Relaxed structures: Mg3Ir

Biaxial strain was applied to Mg3Ir in the (0001) plane. Positive strain is tensile. The atoms and the rest of the lattice relaxed, so that the only stress is the imposed one.

Mg3Ir (P63/mmc), unstable to distortion according to a learned potential, relaxed in PBEsol (VASP):
{"group": "P6_3/mmc", "cell": {"a": 4.54, "c": 8.202}, "sites": [["Ir", "2c", "1/3", "2/3", 0.25], ["Mg", "2b", 0, 0, 0.25], ["Mg", "4f", "1/3", "2/3", 0.5779]]}

Mg3Ir (P63/mmc), +1.5% biaxial strain in the (0001) plane, relaxed in PBEsol (VASP):
{"group": "P6_3/mmc", "cell": {"a": 4.608, "c": 8.154}, "sites": [["Ir", "2c", "1/3", "2/3", 0.25], ["Mg", "2b", 0, 0, 0.25], ["Mg", "4f", "1/3", "2/3", 0.5775]]}

Mg3Ir (P63/mmc), +3% biaxial strain in the (0001) plane, relaxed in PBEsol (VASP):
{"group": "P6_3/mmc", "cell": {"a": 4.677, "c": 8.11}, "sites": [["Ir", "2c", "1/3", "2/3", 0.25], ["Mg", "2b", 0, 0, 0.25], ["Mg", "4f", "1/3", "2/3", 0.5771]]}

Mg3Ir (P63/mmc), +4.5% biaxial strain in the (0001) plane, relaxed in PBEsol (VASP):
{"group": "P6_3/mmc", "cell": {"a": 4.745, "c": 8.066}, "sites": [["Ir", "2c", "1/3", "2/3", 0.25], ["Mg", "2b", 0, 0, 0.25], ["Mg", "4f", "1/3", "2/3", 0.5768]]}

Mg3Ir (P63/mmc), +4.5% biaxial strain in the (0001) plane, other dimensions held, relaxed in PBEsol (VASP):
{"group": "P6_3/mmc", "cell": {"a": 4.745, "c": 8.202}, "sites": [["Ir", "2c", "1/3", "2/3", 0.25], ["Mg", "2b", 0, 0, 0.25], ["Mg", "4f", "1/3", "2/3", 0.5765]]}
